Orthorhombic CdSrCuO3 from first principles

CdSrCuO3 was modelled from BaSrCuO3 (Imm2; itself made from Sr2CuO3 by substitution) by replacing Ba by Cd.

We optimised the atoms and lattice with plane-wave LDA in GPAW, keeping the symmetry. For comparison we relaxed it with the machine-learned potential SevenNet-l3i5.

Computing times, on virtual CPUs of a shared server
Method | k-points | One run
LDA (GPAW) | 11×11×11 | 5.8 min on 8 CPUs
SevenNet-l3i5 | n/a | under 1 s on 1 CPU
One run is the wall time to compute the 6-atom cell from scratch, at fixed geometry with those k-points, plus any analysis of its bands, orbitals and charges, which differs between methods.

A machine-learned potential finds that this structure, once disturbed, distorts and gains at least 19 meV per atom. The density of states is a broadened average over interpolated bands, and can be 20% or more from the value at the Fermi level itself.

The crystal is orthorhombic (Imm2). Its primitive cell in POSCAR format:
CdSrCuO3
1.0
-3.2811 0 0
0 3.8211 0
1.6406 -1.9105 -6.0415
O Cu Sr Cd
3 1 1 1
Direct
0.0073 0.0073 0.0146
0.8399 0.3399 0.6797
0.1546 0.6546 0.3092
0.0002 0.5002 0.0004
0.349 0.849 0.698
0.649 0.149 0.298

Property | LDA | SevenNet-l3i5
Formation energy (eV/atom) | −1.673 | −1.430
Volume per atom (Å³) | 12.62 | 13.76
Density of states at E_F (states/eV per atom) | 0.12 | n/a

It has no band gap in LDA, and the states at the Fermi level are mainly Cu d and O p.

At 0 K, SevenNet-l3i5 finds it unstable, with imaginary vibration at the zone centre (down to 118i cm⁻¹).